Relaxed structures: Sc2InN3

In Sc2InN3, every In atom was replaced by Al or Ga. Each began in the structure of Sc2InN3, and the atoms and the lattice relaxed within its symmetry.

Sc2InN3 (Pmmm), relaxed in PBEsol (VASP):
{"group": "Pmmm", "cell": {"a": 3.209, "b": 4.555, "c": 9.59}, "sites": [["In", "2t", 0.5, 0.5, 0.1701], ["N", "1d", 0.5, 0, 0.5], ["N", "1e", 0, 0.5, 0], ["N", "2r", 0, 0.5, 0.3424], ["N", "2s", 0.5, 0, 0.1672], ["Sc", "1a", 0, 0, 0], ["Sc", "1h", 0.5, 0.5, 0.5], ["Sc", "2q", 0, 0, 0.3348]]}

Sc2InN3 (Pmmm), relaxed in LDA (GPAW):
{"group": "Pmmm", "cell": {"a": 3.174, "b": 4.503, "c": 9.48}, "sites": [["In", "2t", 0.5, 0.5, 0.1702], ["N", "1d", 0.5, 0, 0.5], ["N", "1e", 0, 0.5, 0], ["N", "2r", 0, 0.5, 0.3425], ["N", "2s", 0.5, 0, 0.1672], ["Sc", "1a", 0, 0, 0], ["Sc", "1h", 0.5, 0.5, 0.5], ["Sc", "2q", 0, 0, 0.3348]]}

Sc2InN3 (Pmmm), relaxed in r2SCAN (VASP):
{"group": "Pmmm", "cell": {"a": 3.229, "b": 4.58, "c": 9.653}, "sites": [["In", "2t", 0.5, 0.5, 0.1696], ["N", "1d", 0.5, 0, 0.5], ["N", "1e", 0, 0.5, 0], ["N", "2r", 0, 0.5, 0.3412], ["N", "2s", 0.5, 0, 0.1671], ["Sc", "1a", 0, 0, 0], ["Sc", "1h", 0.5, 0.5, 0.5], ["Sc", "2q", 0, 0, 0.3346]]}

Sc2AlN3 (Pmmm), relaxed in PBEsol (VASP):
{"group": "Pmmm", "cell": {"a": 3.071, "b": 4.393, "c": 9.21}, "sites": [["Al", "2t", 0.5, 0.5, 0.1636], ["N", "1d", 0.5, 0, 0.5], ["N", "1e", 0, 0.5, 0], ["N", "2r", 0, 0.5, 0.3207], ["N", "2s", 0.5, 0, 0.1647], ["Sc", "1a", 0, 0, 0], ["Sc", "1h", 0.5, 0.5, 0.5], ["Sc", "2q", 0, 0, 0.3284]]}

Sc2AlN3 (Pmmm), relaxed in LDA (GPAW):
{"group": "Pmmm", "cell": {"a": 3.04, "b": 4.345, "c": 9.114}, "sites": [["Al", "2t", 0.5, 0.5, 0.1637], ["N", "1d", 0.5, 0, 0.5], ["N", "1e", 0, 0.5, 0], ["N", "2r", 0, 0.5, 0.3213], ["N", "2s", 0.5, 0, 0.1648], ["Sc", "1a", 0, 0, 0], ["Sc", "1h", 0.5, 0.5, 0.5], ["Sc", "2q", 0, 0, 0.3286]]}

Sc2GaN3 (Pmmm), relaxed in PBEsol (VASP):
{"group": "Pmmm", "cell": {"a": 3.113, "b": 4.443, "c": 9.285}, "sites": [["Ga", "2t", 0.5, 0.5, 0.1664], ["N", "1d", 0.5, 0, 0.5], ["N", "1e", 0, 0.5, 0], ["N", "2r", 0, 0.5, 0.328], ["N", "2s", 0.5, 0, 0.1656], ["Sc", "1a", 0, 0, 0], ["Sc", "1h", 0.5, 0.5, 0.5], ["Sc", "2q", 0, 0, 0.3294]]}

Sc2GaN3 (Pmmm), relaxed in LDA (GPAW):
{"group": "Pmmm", "cell": {"a": 3.083, "b": 4.393, "c": 9.194}, "sites": [["Ga", "2t", 0.5, 0.5, 0.1664], ["N", "1d", 0.5, 0, 0.5], ["N", "1e", 0, 0.5, 0], ["N", "2r", 0, 0.5, 0.3291], ["N", "2s", 0.5, 0, 0.1656], ["Sc", "1a", 0, 0, 0], ["Sc", "1h", 0.5, 0.5, 0.5], ["Sc", "2q", 0, 0, 0.3297]]}

Sc2GaN3 (Pmmm), relaxed in r2SCAN (VASP):
{"group": "Pmmm", "cell": {"a": 3.129, "b": 4.464, "c": 9.345}, "sites": [["Ga", "2t", 0.5, 0.5, 0.1661], ["N", "1d", 0.5, 0, 0.5], ["N", "1e", 0, 0.5, 0], ["N", "2r", 0, 0.5, 0.3268], ["N", "2s", 0.5, 0, 0.1654], ["Sc", "1a", 0, 0, 0], ["Sc", "1h", 0.5, 0.5, 0.5], ["Sc", "2q", 0, 0, 0.3289]]}

Sc2GaN3 (Pmmm), held on the lattice of Sc2InN3, relaxed in PBEsol (VASP):
{"group": "Pmmm", "cell": {"a": 3.209, "b": 4.555, "c": 9.59}, "sites": [["Ga", "2t", 0.5, 0.5, 0.1672], ["N", "1d", 0.5, 0, 0.5], ["N", "1e", 0, 0.5, 0], ["N", "2r", 0, 0.5, 0.3292], ["N", "2s", 0.5, 0, 0.1659], ["Sc", "1a", 0, 0, 0], ["Sc", "1h", 0.5, 0.5, 0.5], ["Sc", "2q", 0, 0, 0.3292]]}

Sc2GaN3 (Pmmm), held on the lattice of Sc2InN3, relaxed in LDA (GPAW):
{"group": "Pmmm", "cell": {"a": 3.174, "b": 4.503, "c": 9.48}, "sites": [["Ga", "2t", 0.5, 0.5, 0.1671], ["N", "1d", 0.5, 0, 0.5], ["N", "1e", 0, 0.5, 0], ["N", "2r", 0, 0.5, 0.3297], ["N", "2s", 0.5, 0, 0.1658], ["Sc", "1a", 0, 0, 0], ["Sc", "1h", 0.5, 0.5, 0.5], ["Sc", "2q", 0, 0, 0.3294]]}

Sc2GaN3 (Pmmm), held on the lattice of Sc2InN3, relaxed in r2SCAN (VASP):
{"group": "Pmmm", "cell": {"a": 3.229, "b": 4.58, "c": 9.653}, "sites": [["Ga", "2t", 0.5, 0.5, 0.1669], ["N", "1d", 0.5, 0, 0.5], ["N", "1e", 0, 0.5, 0], ["N", "2r", 0, 0.5, 0.3278], ["N", "2s", 0.5, 0, 0.1657], ["Sc", "1a", 0, 0, 0], ["Sc", "1h", 0.5, 0.5, 0.5], ["Sc", "2q", 0, 0, 0.3286]]}
